Computed properties of Au5InS4 (P-1)

Au5InS4 was modelled from Au5BiS4 (P-1) by replacing Bi by In.

How was it computed?
VASP relaxed the cell in PBEsol, with PBE PAW potentials (S, In_d, Au), a 450 eV cutoff, Gaussian smearing of 0.1 eV. That geometry also served for r2SCAN (VASP). A copy was also relaxed with the machine-learned potential PET-OMat-S.

Computing times, on virtual CPUs of a shared Intel Xeon server
Method | k-points | One run
PBEsol (VASP) | 8×5×5 | 2.3 min on 6 CPUs
r2SCAN (VASP) | 8×5×5 | 4.3 min on 6 CPUs
OFR2 (VASP) | 8×5×5 | 2.9 min on 6 CPUs
PET-OMat-S | n/a | under 1 s on 1 CPU
One run is the wall time to compute the 10-atom cell from scratch, at fixed geometry with those k-points, plus any analysis of its bands, orbitals and charges, which differs between methods.

A machine-learned potential finds that this structure, once disturbed, distorts and gains at least 46 meV per atom. The formation energy's elemental references include the S8 molecule.

What does the calculation predict?
Property | PBEsol | PET-OMat-S | r2SCAN
Band gap (eV) | 0.00 | n/a | 0.12
Formation energy (eV/atom) | −0.074 | −0.109 | n/a
Volume per atom (Å³) | 21.46 | 23.47 | n/a
Bulk modulus (GPa) | n/a | 33 | n/a

It has no band gap in PBEsol.

What is known of its stability?
At 0 K, PET-OMat-S finds it unstable, with imaginary vibration in a supercell of 20 atoms (down to 27i cm⁻¹).

Where are the atoms?
data_Au5InS4
_symmetry_space_group_name_H-M 'P-1'
_symmetry_Int_Tables_number 2
_cell_length_a 4.066
_cell_length_b 7.571
_cell_length_c 7.715
_cell_angle_alpha 112.32
_cell_angle_beta 98.87
_cell_angle_gamma 94.63
loop_
_atom_site_label
_atom_site_fract_x
_atom_site_fract_y
_atom_site_fract_z
S1 0.0929 0.2032 0.7822
S2 0.562 0.2061 0.2212
Au1 0 0.5 0
Au2 0.7415 0.1876 0.5098
Au3 0.6017 0.5293 0.2672
In1 0 0 0

In has 6 S at 2.60 to 2.81 Å.